Relaxed structures: Ni2In3

In Ni2In3, one Ni atom in 12 was replaced by Cu, Pt or Au. All runs used one cell of 30 atoms, in which the atoms and the lattice relaxed.

Cu substituting for Ni in Ni2In3 (P-3m1), 1 in 12, relaxed in r2SCAN (our DFT code):
{"group": "P31m", "cell": {"a": 7.591, "c": 10.636}, "sites": [["Cu", "1a", 0, 0, 0.0703], ["In", "1a", 0, 0, 0.3248], ["In", "1a", 0, 0, 0.8195], ["In", "2b", "1/3", "2/3", 0.3249], ["In", "2b", "1/3", "2/3", 0.8229], ["In", "3c", 0, 0.3337, 0.6767], ["In", "3c", 0, 0.3389, 0.178], ["In", "3c", 0, 0.6618, 0.9963], ["In", "3c", 0, 0.6664, 0.5006], ["Ni", "1a", 0, 0, 0.5703], ["Ni", "2b", "1/3", "2/3", 0.0712], ["Ni", "2b", "1/3", "2/3", 0.5716], ["Ni", "3c", 0, 0.3276, 0.9305], ["Ni", "3c", 0, 0.3327, 0.4292]]}

Cu substituting for Ni in Ni2In3 (P-3m1), 1 in 12, relaxed in PBEsol (our DFT code):
{"group": "P31m", "cell": {"a": 7.551, "c": 10.584}, "sites": [["Cu", "1a", 0, 0, 0.0701], ["In", "1a", 0, 0, 0.3243], ["In", "1a", 0, 0, 0.8192], ["In", "2b", "1/3", "2/3", 0.3245], ["In", "2b", "1/3", "2/3", 0.8226], ["In", "3c", 0, 0.3337, 0.6771], ["In", "3c", 0, 0.3387, 0.1783], ["In", "3c", 0, 0.6619, 0.9964], ["In", "3c", 0, 0.6664, 0.5006], ["Ni", "1a", 0, 0, 0.57], ["Ni", "2b", "1/3", "2/3", 0.0709], ["Ni", "2b", "1/3", "2/3", 0.5713], ["Ni", "3c", 0, 0.3276, 0.9307], ["Ni", "3c", 0, 0.3326, 0.4295]]}

Cu substituting for Ni in Ni2In3 (P-3m1), 1 in 12, relaxed in SG4 (VASP):
{"group": "P31m", "cell": {"a": 7.551, "c": 10.601}, "sites": [["Cu", "1a", 0, 0, 0.0697], ["In", "1a", 0, 0, 0.3242], ["In", "1a", 0, 0, 0.8191], ["In", "2b", "1/3", "2/3", 0.3244], ["In", "2b", "1/3", "2/3", 0.8226], ["In", "3c", 0, 0.3338, 0.6772], ["In", "3c", 0, 0.3386, 0.1784], ["In", "3c", 0, 0.6619, 0.9965], ["In", "3c", 0, 0.6664, 0.5006], ["Ni", "1a", 0, 0, 0.5698], ["Ni", "2b", "1/3", "2/3", 0.0707], ["Ni", "2b", "1/3", "2/3", 0.5711], ["Ni", "3c", 0, 0.3278, 0.9308], ["Ni", "3c", 0, 0.3327, 0.4297]]}

Pt substituting for Ni in Ni2In3 (P-3m1), 1 in 12, relaxed in r2SCAN (our DFT code):
{"group": "P31m", "cell": {"a": 7.614, "c": 10.657}, "sites": [["In", "1a", 0, 0, 0.3294], ["In", "1a", 0, 0, 0.8179], ["In", "2b", "1/3", "2/3", 0.3244], ["In", "2b", "1/3", "2/3", 0.8223], ["In", "3c", 0, 0.3348, 0.6765], ["In", "3c", 0, 0.3406, 0.1785], ["In", "3c", 0, 0.6601, 0.9963], ["In", "3c", 0, 0.6666, 0.5007], ["Ni", "1a", 0, 0, 0.5712], ["Ni", "2b", "1/3", "2/3", 0.0705], ["Ni", "2b", "1/3", "2/3", 0.5709], ["Ni", "3c", 0, 0.3326, 0.9277], ["Ni", "3c", 0, 0.3343, 0.4304], ["Pt", "1a", 0, 0, 0.075]]}

Pt substituting for Ni in Ni2In3 (P-3m1), 1 in 12, relaxed in PBEsol (our DFT code):
{"group": "P31m", "cell": {"a": 7.574, "c": 10.606}, "sites": [["In", "1a", 0, 0, 0.3289], ["In", "1a", 0, 0, 0.8172], ["In", "2b", "1/3", "2/3", 0.3241], ["In", "2b", "1/3", "2/3", 0.822], ["In", "3c", 0, 0.3349, 0.6769], ["In", "3c", 0, 0.3406, 0.1789], ["In", "3c", 0, 0.6597, 0.9961], ["In", "3c", 0, 0.6667, 0.5007], ["Ni", "1a", 0, 0, 0.5708], ["Ni", "2b", "1/3", "2/3", 0.0704], ["Ni", "2b", "1/3", "2/3", 0.5707], ["Ni", "3c", 0, 0.3319, 0.9281], ["Ni", "3c", 0, 0.3343, 0.4307], ["Pt", "1a", 0, 0, 0.0741]]}

Pt substituting for Ni in Ni2In3 (P-3m1), 1 in 12, relaxed in SG4 (VASP):
{"group": "P31m", "cell": {"a": 7.572, "c": 10.619}, "sites": [["In", "1a", 0, 0, 0.3285], ["In", "1a", 0, 0, 0.8171], ["In", "2b", "1/3", "2/3", 0.3241], ["In", "2b", "1/3", "2/3", 0.8221], ["In", "3c", 0, 0.335, 0.6769], ["In", "3c", 0, 0.3402, 0.179], ["In", "3c", 0, 0.6596, 0.9963], ["In", "3c", 0, 0.6667, 0.5007], ["Ni", "1a", 0, 0, 0.5705], ["Ni", "2b", "1/3", "2/3", 0.0703], ["Ni", "2b", "1/3", "2/3", 0.5705], ["Ni", "3c", 0, 0.3316, 0.9284], ["Ni", "3c", 0, 0.3342, 0.4309], ["Pt", "1a", 0, 0, 0.0736]]}

Au substituting for Ni in Ni2In3 (P-3m1), 1 in 12, relaxed in r2SCAN (our DFT code):
{"group": "P31m", "cell": {"a": 7.625, "c": 10.698}, "sites": [["Au", "1a", 0, 0, 0.079], ["In", "1a", 0, 0, 0.333], ["In", "1a", 0, 0, 0.8161], ["In", "2b", "1/3", "2/3", 0.3266], ["In", "2b", "1/3", "2/3", 0.8216], ["In", "3c", 0, 0.3347, 0.6761], ["In", "3c", 0, 0.3486, 0.1793], ["In", "3c", 0, 0.6567, 0.9913], ["In", "3c", 0, 0.6663, 0.5016], ["Ni", "1a", 0, 0, 0.5722], ["Ni", "2b", "1/3", "2/3", 0.0703], ["Ni", "2b", "1/3", "2/3", 0.5719], ["Ni", "3c", 0, 0.328, 0.9281], ["Ni", "3c", 0, 0.3338, 0.43]]}

Au substituting for Ni in Ni2In3 (P-3m1), 1 in 12, relaxed in PBEsol (our DFT code):
{"group": "P31m", "cell": {"a": 7.585, "c": 10.646}, "sites": [["Au", "1a", 0, 0, 0.0779], ["In", "1a", 0, 0, 0.3322], ["In", "1a", 0, 0, 0.8154], ["In", "2b", "1/3", "2/3", 0.3262], ["In", "2b", "1/3", "2/3", 0.8214], ["In", "3c", 0, 0.3349, 0.6765], ["In", "3c", 0, 0.3483, 0.1797], ["In", "3c", 0, 0.6563, 0.9914], ["In", "3c", 0, 0.6664, 0.5016], ["Ni", "1a", 0, 0, 0.5716], ["Ni", "2b", "1/3", "2/3", 0.0702], ["Ni", "2b", "1/3", "2/3", 0.5716], ["Ni", "3c", 0, 0.3273, 0.9285], ["Ni", "3c", 0, 0.3338, 0.4304]]}

Au substituting for Ni in Ni2In3 (P-3m1), 1 in 12, relaxed in SG4 (VASP):
{"group": "P31m", "cell": {"a": 7.583, "c": 10.659}, "sites": [["Au", "1a", 0, 0, 0.0771], ["In", "1a", 0, 0, 0.3316], ["In", "1a", 0, 0, 0.8153], ["In", "2b", "1/3", "2/3", 0.3261], ["In", "2b", "1/3", "2/3", 0.8214], ["In", "3c", 0, 0.3349, 0.6766], ["In", "3c", 0, 0.3478, 0.1797], ["In", "3c", 0, 0.6563, 0.9916], ["In", "3c", 0, 0.6664, 0.5015], ["Ni", "1a", 0, 0, 0.5712], ["Ni", "2b", "1/3", "2/3", 0.0701], ["Ni", "2b", "1/3", "2/3", 0.5714], ["Ni", "3c", 0, 0.3272, 0.9289], ["Ni", "3c", 0, 0.3337, 0.4306]]}
